Relaxed structures: PdNi5Se8

In PdNi5Se8, a fraction x of the Se atoms was replaced by Te. Every composition used one cell of 14 atoms with 8 of these sites, and the atoms and the lattice relaxed.

PdNi5Se8 (F-43m), relaxed in PBEsol (VASP):
{"group": "F-43m", "cell": {"a": 9.955}, "sites": [["Ni", "4a", 0, 0, 0], ["Ni", "16e", 0.1258, 0.1258, 0.3742], ["Pd", "4d", 0.25, 0.25, 0.75], ["Se", "16e", 0.111, 0.111, 0.611], ["Se", "16e", 0.1338, 0.1338, 0.1338]]}

PdNi5Te3Se5 (Cm), relaxed in PBEsol (VASP):
{"group": "Cm", "cell": {"a": 12.344, "b": 7.317, "c": 7.117, "beta": 124.15}, "sites": [["Ni", "2a", 0.0309, 0, 0.0165], ["Ni", "2a", 0.1202, 0.5, 0.3666], ["Ni", "2a", 0.1249, 0.5, 0.8758], ["Ni", "4b", 0.3742, 0.2441, 0.3682], ["Pd", "2a", 0.2241, 0, 0.7544], ["Se", "2a", 0.3862, 0, 0.1628], ["Se", "4b", 0.1056, 0.2869, 0.606], ["Se", "4b", 0.1401, 0.2753, 0.1368], ["Te", "2a", 0.3707, 0.5, 0.6032], ["Te", "2a", 0.3756, 0.5, 0.1283], ["Te", "2a", 0.3777, 0, 0.6205]]}

PdNi5Te4Se4 (Imm2), relaxed in PBEsol (VASP):
{"group": "Imm2", "cell": {"a": 7.151, "b": 7.41, "c": 10.3}, "sites": [["Ni", "2a", 0, 0, 0.0344], ["Ni", "4c", 0.2469, 0.5, 0.1261], ["Ni", "4d", 0, 0.2494, 0.3744], ["Pd", "2b", 0, 0.5, 0.7115], ["Se", "4d", 0, 0.2088, 0.6044], ["Se", "4d", 0, 0.2768, 0.1416], ["Te", "4c", 0.2371, 0, 0.3798], ["Te", "4c", 0.2416, 0.5, 0.3757]]}

PdNi5Te6Se2 (R3m), relaxed in PBEsol (VASP):
{"group": "R3m", "cell": {"a": 7.353, "c": 18.423}, "sites": [["Ni", "3a", 0, 0, 0.0154], ["Ni", "3a", 0, 0, 0.3754], ["Ni", "9b", 0.0034, 0.5017, 0.875], ["Pd", "3a", 0, 0, 0.7332], ["Se", "3a", 0, 0, 0.1413], ["Se", "3a", 0, 0, 0.6018], ["Te", "9b", 0.0263, 0.5132, 0.1282], ["Te", "9b", 0.1752, 0.3504, 0.9577]]}

PdNi5Te8 (F-43m), relaxed in PBEsol (VASP):
{"group": "F-43m", "cell": {"a": 10.659}, "sites": [["Ni", "4a", 0, 0, 0], ["Ni", "16e", 0.1258, 0.1258, 0.3743], ["Pd", "4d", 0.25, 0.25, 0.75], ["Te", "16e", 0.1118, 0.1118, 0.6118], ["Te", "16e", 0.1335, 0.1335, 0.1335]]}
